PbZnS2 (P63mc)

PbZnS2 was derived from PbHgSe2 (P63mc; itself made from InSe by substitution) by replacing Hg by Zn, then replacing Se by S.

Method
Our DFT code relaxed the cell in rVV10, with our DFT code's soft PAW datasets, plane waves to 420 eV, Gaussian smearing of 0.02 eV. That geometry also served for the hybrid HSE06@PBE (GPAW). A copy was also relaxed with r2SCAN+rVV10 (our DFT code).

Computing times, on virtual CPUs of a shared Intel Xeon (Granite Rapids) server
Method | k-points | One run
rVV10 (our DFT code) | 7×7×2 | 35 s on 1 CPU
r2SCAN+rVV10 (our DFT code) | 7×7×2 | 34 s on 1 CPU
HSE06@PBE (GPAW) | 4×4×1 | not given
One run is the wall time to compute the 8-atom cell from scratch, at fixed geometry with those k-points, plus any analysis of its bands, orbitals and charges, which differs between methods.

Spin-orbit coupling is left out of the properties listed below, though the crystal holds Pb. The formation energy's elemental references include the S8 molecule. The geometry comes from the rVV10 functional, which tends to make lattice constants too large, by up to about 3%.

Properties
Property | Method and value
Band gap (eV) | rVV10 gives 0.80, HSE06@PBE gives 1.52, r2SCAN+rVV10 gives 1.04
Formation energy (eV/atom) | rVV10 gives −0.681, r2SCAN+rVV10 gives −0.756
Volume per atom (Å³) | rVV10 gives 24.83, r2SCAN+rVV10 gives 23.69
Bulk modulus (GPa) | rVV10 gives 46
Harmonic-mean electron mass (m_e) | rVV10 gives 0.309, r2SCAN+rVV10 gives 0.330
Harmonic-mean hole mass (m_e) | r2SCAN+rVV10 gives 0.62

In rVV10 the gap is indirect; the valence edge is mainly S p.

Stability
At 0 K, rVV10 finds no imaginary vibration at the zone centre.

Structure
{"space_group": "P63mc (No. 186)", "abc_angstrom": [3.934, 3.934, 14.819], "angles": [90, 90, 120], "sites": [["S", "2b", 0.6667, 0.3333, 0.0675], ["S", "2b", 0.6667, 0.3333, 0.3535], ["Zn", "2b", 0.3333, 0.6667, 0.406], ["Pb", "2b", 0.3333, 0.6667, 0.173]]}